Relaxed structures: PbCdS2O6

In PbCdS2O6, a fraction x of the S atoms was replaced by Te. Every composition used one cell of 10 atoms with 2 of these sites, and the atoms and the lattice relaxed.

PbCdTe2O6 (Pm), unstable to distortion according to a learned potential, relaxed in PBEsol (VASP):
{"group": "Pm", "cell": {"a": 4.07, "b": 5.588, "c": 6.932, "beta": 90.32}, "sites": [["Cd", "1a", 0.7512, 0, 0.623], ["O", "1a", 0.2463, 0, 0.1381], ["O", "1b", 0.7536, 0.5, 0.8539], ["O", "2c", 0.2514, 0.2448, 0.6685], ["O", "2c", 0.7485, 0.2369, 0.3423], ["Pb", "1b", 0.2486, 0.5, 0.3637], ["Te", "1a", 0.7479, 0, 0.1454], ["Te", "1b", 0.2525, 0.5, 0.8544]]}
